Relaxed structures: NiSi

Biaxial strain was applied to NiSi in the (001) plane. Positive strain is tensile. The atoms and the rest of the lattice relaxed, so that the only stress is the imposed one.

NiSi (Pnma), -1.6% biaxial strain in the (001) plane, relaxed in PBEsol (VASP):
{"group": "Pnma", "cell": {"a": 5.035, "b": 3.299, "c": 5.607}, "sites": [["Ni", "4c", 0.0093, 0.25, 0.812], ["Si", "4c", 0.1791, 0.25, 0.4168]]}
